Computed properties of Pb5STe4 (R-3m)

The starting structure is a calculated one from the Alexandria database (agm006096724).

Method
The geometry is from HSE06 (our DFT code, 420 eV cutoff) under symmetry constraints. Values from r2SCAN (our DFT code) and the machine-learned potential PET-OMat-S follow a separate relaxation.

Computing times, on virtual CPUs of a shared AMD EPYC server
Method | k-points | One run
HSE06 (our DFT code) | 6×6×6 | 85 s on 12 CPUs
r2SCAN (our DFT code) | 6×6×6 | 89 s on 2 CPUs
rSCAN (VASP) | 6×6×6 | not given
HSEsol (our DFT code) | 4×4×4 | 58 s on 4 CPUs
PET-OMat-S | n/a | under 1 s on 1 CPU
One run is the wall time to compute the 10-atom cell from scratch, at fixed geometry with those k-points, plus any analysis of its bands, orbitals and charges, which differs between methods.

Spin-orbit coupling is left out of the properties listed below, though the crystal holds Pb and Te. The formation energy's elemental references include the S8 molecule.

Properties
Property | HSE06 | r2SCAN | PET-OMat-S
Band gap (eV) | 1.02 | 0.94 | n/a
Formation energy (eV/atom) | −0.475 | −0.533 | −0.427
Volume per atom (Å³) | 32.83 | 33.06 | 33.62
Bulk modulus (GPa) | n/a | n/a | 39
Harmonic-mean hole mass (m_e) | n/a | 0.14 | n/a
Shear modulus (GPa) | n/a | n/a | 19

PBEsol in our DFT code disagrees on the band gap, giving 0.49 eV. Local-orbital LDA in the program PySCF disagrees on the band gap, giving 0.55 eV.

Stability
The polar vibrations of monochalcogenides of Ge, Sn or Pb are sensitive to the pseudopotential, the basis and, with a narrow gap or none, the k-mesh. Under one functional, two programs can differ on them by tens of cm⁻¹, and even on whether the cell is stable, so a difference between methods needn't come from the functional. At 0 K, PBEsol in our DFT code finds no imaginary vibration at the zone centre, though PET-OMat-S finds a vibration that is very soft or unstable.

Structure
The crystal is trigonal (R-3m). Its primitive cell in extended XYZ format, in Å:
10
Lattice="2.2639 3.9212 0 2.2639 -3.9212 0 -2.2639 -1.3071 -18.4897" pbc="T T T"
S 0 -2.614 -9.245
Te 2.264 -1.307 -12.739
Te 0 0 -5.751
Te 2.264 -1.307 -1.915
Te 0 0 -16.575
Pb 0 0 0
Pb 2.264 -1.307 -7.682
Pb 0 0 -10.807
Pb 0 -2.614 -14.654
Pb 2.264 1.307 -3.836